Relaxed structures: KHF2

In KHF2, a fraction x of the K atoms was replaced by Cs. Every composition used one cell of 8 atoms with 2 of these sites, and the atoms and the lattice relaxed.

KHF2 (I4/mcm), relaxed in r2SCAN (VASP):
{"group": "I4/mcm", "cell": {"a": 5.608, "c": 6.705}, "sites": [["F", "8h", 0.1439, 0.3561, 0.5], ["H", "4d", 0, 0.5, 0], ["K", "4a", 0, 0, 0.25]]}

KHF2 (I4/mcm), relaxed in SCAN (VASP):
{"group": "I4/mcm", "cell": {"a": 5.58, "c": 6.677}, "sites": [["F", "8h", 0.1445, 0.3555, 0.5], ["H", "4d", 0, 0.5, 0], ["K", "4a", 0, 0, 0.25]]}

KHF2 (I4/mcm), relaxed in LDA (CP2K):
{"group": "I4/mcm", "cell": {"a": 5.465, "c": 6.554}, "sites": [["F", "8h", 0.1479, 0.3521, 0.5], ["H", "4d", 0, 0.5, 0], ["K", "4a", 0, 0, 0.25]]}

CsKH2F4 (I422), unstable to distortion according to a learned potential, relaxed in r2SCAN (VASP):
{"group": "I422", "cell": {"a": 5.924, "c": 7.37}, "sites": [["Cs", "2b", 0, 0, 0.5], ["F", "8j", 0.1363, 0.3637, 0.25], ["H", "4d", 0, 0.5, 0.25], ["K", "2a", 0, 0, 0]]}

CsKH2F4 (I422), unstable to distortion according to a learned potential, relaxed in SCAN (VASP):
{"group": "I422", "cell": {"a": 5.894, "c": 7.343}, "sites": [["Cs", "2b", 0, 0, 0.5], ["F", "8j", 0.1368, 0.3632, 0.25], ["H", "4d", 0, 0.5, 0.25], ["K", "2a", 0, 0, 0]]}

CsKH2F4 (I422), unstable to distortion according to a learned potential, relaxed in LDA (CP2K):
{"group": "I422", "cell": {"a": 5.773, "c": 7.188}, "sites": [["Cs", "2b", 0, 0, 0.5], ["F", "8j", 0.14, 0.36, 0.25], ["H", "4d", 0, 0.5, 0.25], ["K", "2a", 0, 0, 0]]}

CsHF2 (I4/mcm), relaxed in r2SCAN (VASP):
{"group": "I4/mcm", "cell": {"a": 6.106, "c": 7.803}, "sites": [["Cs", "4a", 0, 0, 0.25], ["F", "8h", 0.1322, 0.3678, 0.5], ["H", "4d", 0, 0.5, 0]]}

CsHF2 (I4/mcm), relaxed in SCAN (VASP):
{"group": "I4/mcm", "cell": {"a": 6.073, "c": 7.774}, "sites": [["Cs", "4a", 0, 0, 0.25], ["F", "8h", 0.1328, 0.3672, 0.5], ["H", "4d", 0, 0.5, 0]]}

CsHF2 (I4/mcm), relaxed in LDA (CP2K):
{"group": "I4/mcm", "cell": {"a": 5.939, "c": 7.569}, "sites": [["Cs", "4a", 0, 0, 0.25], ["F", "8h", 0.136, 0.364, 0.5], ["H", "4d", 0, 0.5, 0]]}
